Crystal record: AuCuSb (F-43m)

This crystal was derived from AuSnSb (F-43m) by replacing Sn by Cu.

Structure relaxed by r2SCAN in the program VASP. Relaxed separately: the hybrid HSE06 (VASP), PBEsol (GPAW) and the machine-learned potential PET-OMat-S.

Computing times, on virtual CPUs of a shared Intel Xeon server
Method | k-points | One run
r2SCAN (VASP) | 10×10×10 | not given
r2SCAN (GPAW) | 10×10×10 | 98 s on 2 CPUs
PBEsol (GPAW) | 10×10×10 | 66 s on 2 CPUs
OFR2 (VASP) | 10×10×10 | not given
MS2 (GPAW) | 10×10×10 | 85 s on 2 CPUs
HSE06 (VASP) | 8×8×8 | not given
PET-OMat-S | n/a | under 1 s on 1 CPU
One run is the wall time to compute the 3-atom cell from scratch, at fixed geometry with those k-points, plus any analysis of its bands, orbitals and charges, which differs between methods. HSE06 (VASP) takes its exact exchange from every second k-point along each axis.

A machine-learned potential finds that this structure, once disturbed, distorts and gains at least 16 meV per atom. r2SCAN: This metal's shear constants change too much with the k-mesh or smearing to give. The Fermi velocity is from interpolated bands, which at times puts it 10 to 20% too low. HSE06 tends to make a metal's bands too wide and its moments too large, so a GGA is often nearer to measurement. The density of states is a broadened average over interpolated bands, and can be 20% or more from the value at the Fermi level itself.

Property | r2SCAN | HSE06 | PBEsol | PET-OMat-S
Formation energy (eV/atom) | 0.044 | −0.022 | 0.046 | 0.042
Volume per atom (Å³) | 20.44 | 20.50 | 20.12 | 21.06
Density of states at E_F (states/eV per atom) | 0.33 | 0.28 | 0.33 | n/a
Highest phonon at Γ (cm⁻¹) | n/a | n/a | 155 | 138
Mean Fermi velocity (10⁵ m/s) | 9.7 | 11.7 | 9.6 | n/a

It has no band gap in r2SCAN. It has none in HSE06 either. Local-orbital optB88-vdW in the program SIESTA disagrees on the formation energy, giving 0.200 eV/atom.

At 0 K, local-orbital optB88-vdW in the program SIESTA finds no imaginary vibration at the zone centre, though PET-OMat-S finds almost no stiffness against one strain. In r2SCAN it is unstable against its elements.

The crystal is cubic (F-43m). Its primitive cell in POSCAR format:
AuCuSb
1.0
0 3.1299 3.1299
3.1299 0 3.1299
3.1299 3.1299 0
Cu Sb Au
1 1 1
Direct
0.75 0.75 0.75
0.25 0.25 0.25
0 0 0